Relaxed structures: Mg4In5Ga

The outermost plane of In on both faces of a (001) film of Mg4In5Ga was replaced by Al, Hg or Pb. The film has 20 atoms in its cell. They relaxed, at the in-plane lattice that an earlier step gave it.

A (001) film of Mg4In5Ga, about 14 Å thick (on the ordered crystal's own axes), relaxed in PBEsol:
20
Lattice="6.3465 -0.0001 0 -1.3095 5.201 0 0 0 25.135" pbc="T T F"
In 2.025 3.518 6.649
Mg 5.059 3.66 6.794
Mg 3.566 1.071 7.748
In 0.331 1.235 7.651
Ga 3.543 3.974 9.345
In 0.417 4.093 9.299
Mg 5.18 1.54 10.404
In 2.03 1.689 10.48
In 5.12 4.277 11.895
Mg 1.994 4.402 11.935
Mg 0.403 1.793 13.2
In 3.623 1.917 13.24
In 0.367 4.506 14.655
Mg 3.564 4.654 14.731
In 1.98 2.101 15.836
Ga 5.2 2.22 15.79
Mg -1.169 5.123 17.387
In 2.066 4.959 17.484
Mg 3.685 2.534 18.341
In 0.372 2.676 18.486

A (001) film of Mg4In5Ga, about 14 Å thick (on the ordered crystal's own axes), relaxed in r2SCAN:
20
Lattice="6.3465 -0.0001 0 -1.3095 5.201 0 0 0 25.135" pbc="T T F"
In 2.089 3.507 6.609
Mg 5.079 3.678 6.821
In 0.389 1.262 7.58
Mg 3.633 1.048 7.716
In 0.445 4.108 9.282
Ga 3.555 3.97 9.355
Mg 5.21 1.547 10.385
In 2.052 1.696 10.458
In 5.121 4.273 11.901
Mg 1.989 4.405 11.941
Mg 0.408 1.789 13.194
In 3.622 1.921 13.234
In 0.345 4.498 14.677
Mg 3.534 4.647 14.75
Ga 5.188 2.224 15.78
In 1.952 2.086 15.853
Mg -1.236 5.146 17.419
In 2.008 4.933 17.555
Mg 3.665 2.517 18.314
In 0.308 2.688 18.526

A (001) film of Mg4In5Ga, about 14 Å thick (on the ordered crystal's own axes), with Al for the outermost In, relaxed in PBEsol:
20
Lattice="6.3465 -0.0001 0 -1.3095 5.201 0 0 0 24.8388" pbc="T T F"
Mg 4.962 3.656 6.668
Al 2.139 3.362 6.99
In 0.353 1.256 7.34
Mg 3.641 0.931 7.459
In 0.299 4.15 9.128
Ga 3.543 4.045 9.265
Mg 5.192 1.555 10.21
In 2.031 1.75 10.206
In 5.079 4.285 11.802
Mg 1.93 4.425 11.785
In 3.665 1.909 13.037
Mg 0.467 1.769 13.054
In 0.365 4.444 14.633
Mg 3.552 4.64 14.629
Ga 5.2 2.149 15.574
In 2.098 2.045 15.711
Mg 0.065 0.063 17.38
In 2.044 4.939 17.499
Al 0.258 2.833 17.849
Mg 3.781 2.539 18.17

A (001) film of Mg4In5Ga, about 14 Å thick (on the ordered crystal's own axes), with Al for the outermost In, relaxed in r2SCAN:
20
Lattice="6.3465 -0.0001 0 -1.3095 5.201 0 0 0 24.8388" pbc="T T F"
Mg 4.963 3.728 6.662
Al 2.181 3.408 6.977
In 0.396 1.324 7.254
Mg 3.696 0.973 7.45
In 0.293 4.191 9.096
Ga 3.55 4.068 9.269
Mg 5.218 1.573 10.212
In 2.041 1.784 10.177
In 5.074 4.283 11.812
Mg 1.91 4.438 11.776
In 3.67 1.912 13.027
Mg 0.487 1.756 13.063
Mg 3.525 4.621 14.627
In 0.356 4.411 14.662
Ga 5.194 2.126 15.57
In 2.104 2.003 15.743
Mg 0.011 0.021 17.389
In 2.001 4.87 17.585
Al 0.216 2.786 17.861
Mg 3.781 2.466 18.176

A (001) film of Mg4In5Ga, about 14 Å thick (on the ordered crystal's own axes), with Hg for the outermost In, relaxed in PBEsol:
20
Lattice="6.3465 -0.0001 0 -1.3095 5.201 0 0 0 24.8388" pbc="T T F"
Hg 2.044 3.031 6.616
Mg 4.867 3.322 6.804
Mg 3.462 0.582 7.392
In 0.179 0.952 7.51
In 0.393 3.932 9.154
Ga 3.529 3.966 9.309
Mg 5.024 1.537 10.193
In 1.935 1.564 10.29
Mg 2.01 4.343 11.811
In 5.118 4.308 11.766
Mg 0.387 1.852 13.028
In 3.625 1.886 13.073
In 0.462 4.63 14.549
Mg 3.72 4.657 14.646
Ga 5.214 2.228 15.53
In 2.004 2.262 15.685
In 3.528 0.042 17.329
Mg 0.244 0.412 17.447
Mg 3.877 2.872 18.034
Hg 0.353 3.164 18.223

A (001) film of Mg4In5Ga, about 14 Å thick (on the ordered crystal's own axes), with Hg for the outermost In, relaxed in r2SCAN:
20
Lattice="6.3465 -0.0001 0 -1.3095 5.201 0 0 0 24.8388" pbc="T T F"
Hg 2.178 2.681 6.419
Mg 4.912 3.083 6.876
Mg 3.635 0.222 7.084
In 0.282 0.74 7.43
In 0.583 3.83 9.065
Ga 3.589 3.922 9.299
Mg 5.023 1.52 10.086
In 1.945 1.452 10.337
In 5.171 4.304 11.73
Mg 2.081 4.311 11.82
Mg 0.316 1.883 13.019
In 3.572 1.89 13.109
In 0.452 4.742 14.502
Mg 3.72 4.674 14.753
Ga 5.154 2.272 15.54
In 1.814 2.364 15.774
In 3.424 0.253 17.409
Mg 0.072 0.771 17.755
Mg 3.831 3.111 17.963
Hg 0.219 3.513 18.42

A (001) film of Mg4In5Ga, about 14 Å thick (on the ordered crystal's own axes), with Pb for the outermost In, relaxed in PBEsol:
20
Lattice="6.3465 -0.0001 0 -1.3095 5.201 0 0 0 24.8388" pbc="T T F"
Pb 1.962 3.546 6.298
Mg 5.046 3.635 6.615
In 0.286 1.209 7.536
Mg 3.484 1.1 7.621
Ga 3.502 3.898 9.146
In 0.448 4.01 9.111
Mg 5.146 1.512 10.256
In 1.988 1.593 10.374
In 5.147 4.29 11.759
Mg 2.03 4.351 11.759
Mg 0.367 1.843 13.08
In 3.596 1.904 13.08
In 0.409 4.601 14.465
Mg 3.598 4.682 14.583
In 1.949 2.184 15.727
Ga 5.242 2.296 15.693
Mg -1.087 5.095 17.217
In 2.111 4.985 17.302
Mg 3.698 2.559 18.224
Pb 0.435 2.648 18.541

A (001) film of Mg4In5Ga, about 14 Å thick (on the ordered crystal's own axes), with Pb for the outermost In, relaxed in r2SCAN:
20
Lattice="6.3465 -0.0001 0 -1.3095 5.201 0 0 0 24.8388" pbc="T T F"
Pb 1.991 3.523 6.221
Mg 5.028 3.65 6.638
In 0.311 1.236 7.484
Mg 3.509 1.072 7.59
Ga 3.473 3.869 9.141
In 0.458 4.014 9.079
Mg 5.148 1.514 10.238
In 1.987 1.583 10.364
In 5.153 4.292 11.763
Mg 2.032 4.351 11.754
Mg 0.365 1.843 13.085
In 3.59 1.902 13.075
In 0.41 4.611 14.475
Mg 3.595 4.681 14.601
Ga 5.27 2.325 15.698
In 1.939 2.18 15.76
Mg -1.112 5.122 17.249
In 2.086 4.959 17.355
Mg 3.715 2.544 18.201
Pb 0.406 2.671 18.617
